Relaxed structures: Ga4AlPAs4

Films of Ga4AlPAs4 with (010) faces were cut to different thicknesses. Each has the bulk's composition, and bare surfaces. Indices refer to the conventional cell of the ordered crystal (Cm). The in-plane lattice was held at the bulk's, and all atoms relaxed.

The (010) surface of Ga4AlPAs4 (Cm), 4.0 Å film, relaxed in PBEsol:
20
Lattice="11.9118 0.0002 0 -2.6475 9.3628 0 0 0 14.9867" pbc="T T F"
As 10.43 0.574 6.218
As 5.046 2.396 6.19
As 6.426 6.165 6.185
As 1.081 7.999 6.267
P -0.19 4.296 6.457
Ga 3.478 0.855 7.229
Al 4.85 4.607 7.204
Ga 6.169 8.381 7.152
Ga 10.17 2.755 7.258
Ga -0.477 6.446 7.307
Ga 6.803 1.764 7.68
Ga 2.89 7.436 7.728
Ga 1.537 3.7 7.834
Ga 8.11 5.537 7.758
Al -2.43 9.288 7.783
P 4.442 8.978 8.53
As 8.36 3.317 8.72
As 1.794 1.484 8.801
As 3.151 5.255 8.769
As 9.678 7.078 8.797

The (010) surface of Ga4AlPAs4 (Cm), 6.0 Å film, relaxed in PBEsol:
30
Lattice="11.9118 0.0002 0 -2.6475 9.3628 0 0 0 16.9734" pbc="T T F"
As 5.356 2.299 6.241
As 6.624 6.127 6.237
As 10.577 0.48 6.254
As 1.373 7.919 6.253
P 0.014 4.207 6.355
Ga 3.515 0.851 6.858
Ga 10.162 2.782 6.891
Al 4.846 4.595 6.869
Ga -0.441 6.428 6.887
Ga 6.089 8.397 6.901
Al 11.637 0.087 8.487
As 1.786 1.47 8.487
Ga 6.386 1.901 8.487
As 8.393 3.358 8.487
Ga 1.053 3.839 8.487
As 3.118 5.22 8.487
Ga 7.644 5.721 8.487
As 9.726 7.074 8.487
Ga 2.459 7.613 8.487
P 4.433 8.969 8.487
Ga 3.515 0.851 10.116
Ga 10.162 2.782 10.083
Al 4.846 4.595 10.105
Ga -0.441 6.428 10.087
Ga 6.089 8.397 10.073
P 0.014 4.207 10.618
As 10.577 0.48 10.72
As 5.356 2.299 10.732
As 6.624 6.127 10.736
As 1.373 7.919 10.721

The (010) surface of Ga4AlPAs4 (Cm), 7.9 Å film, relaxed in PBEsol:
40
Lattice="11.9118 0.0002 0 -2.6475 9.3628 0 0 0 18.9601" pbc="T T F"
As 10.564 0.477 6.204
As 5.362 2.301 6.23
As 6.612 6.124 6.223
As 1.376 7.926 6.235
P 0.022 4.204 6.359
Ga 3.57 0.84 6.957
Ga 10.217 2.752 6.979
Al 4.907 4.57 6.994
Ga -0.38 6.412 6.978
Ga 6.15 8.376 7.009
Al 11.743 0.049 8.324
Ga 7.77 5.67 8.349
Ga 6.492 1.863 8.377
Ga 1.139 3.817 8.404
Ga 2.558 7.583 8.371
As 1.839 1.459 8.532
As 8.472 3.324 8.542
As 9.795 7.054 8.526
As 3.171 5.203 8.561
P 4.499 8.946 8.556
As 10.451 0.521 10.399
As 5.163 2.372 10.434
P -0.133 4.264 10.404
As 6.471 6.141 10.428
As 1.192 8.005 10.418
Ga 3.138 0.989 10.611
Ga 9.837 2.901 10.589
Al 4.463 4.731 10.636
Ga -0.787 6.544 10.583
Ga 5.771 8.499 10.556
Ga 6.9 1.731 11.982
Ga 1.518 3.695 11.951
Ga 8.202 5.521 12.003
Ga 2.937 7.433 11.981
Al -2.373 9.252 11.966
P 4.654 8.885 12.601
As 1.98 1.443 12.737
As 8.656 3.245 12.725
As -1.918 6.982 12.73
As 3.284 5.158 12.756
